Tetragonal Ca2FeNiO6 from first principles

Ca2FeNiO6 was built from Ca2MnCoO6 (P4/mmm; itself made from SrFeO3 by substitution) by replacing Co by Ni, then replacing Mn by Cu, then replacing Cu by Fe.

How was it computed?
PBEsol: plane-wave DFT (VASP), gave the structure
PET-OMat-S: machine-learned potential, relaxed for itself

Computing times, on virtual CPUs of a shared server
Method | k-points | One run
PBEsol (VASP) | 8×8×4 | 3.7 min on 2 CPUs
PET-OMat-S | n/a | under 1 s on 1 CPU
One run is the wall time to compute the 10-atom cell from scratch, at fixed geometry with those k-points, plus any analysis of its bands, orbitals and charges, which differs between methods.

A machine-learned potential finds that this structure, once disturbed, distorts and gains at least 50 meV per atom. PBEsol often misses the gap of magnetic compounds like this one. Bulk Ca2FeNiO6 was computed with parallel spins. At its relaxed geometry under PBEsol, one antiparallel start ends about 160 meV per magnetic atom higher, and no other order was tried.

What does the calculation predict?
Property | PBEsol | PET-OMat-S
Formation energy (eV/atom) | −1.856 | n/a
Spin moment per atom (μB) | 0.36 | n/a
Volume per atom (Å³) | 10.21 | 11.12
Bulk modulus (GPa) | n/a | 120

It has no band gap in PBEsol, and the states at the Fermi level are mainly O p and Ni d.

What is known of its stability?
At 0 K, PET-OMat-S finds it unstable, with imaginary vibration in a supercell of 40 atoms (down to 180i cm⁻¹).

Where are the atoms?
The crystal is tetragonal (P4/mmm). Its primitive cell in JSON:
{"lattice_angstrom": [[3.7264, 0.0, 0.0], [0.0, 3.7264, 0.0], [0.0, 0.0, 7.3509]], "species": ["O", "O", "O", "O", "O", "O", "Ca", "Ca", "Fe", "Ni"], "fractional": [[0.5, 0.5, 0.7518], [0.0, 0.5, 0.0], [0.5, 0.0, 0.0], [0.5, 0.5, 0.2482], [0.0, 0.5, 0.5], [0.5, 0.0, 0.5], [0.0, 0.0, 0.7375], [0.0, 0.0, 0.2625], [0.5, 0.5, 0.0], [0.5, 0.5, 0.5]]}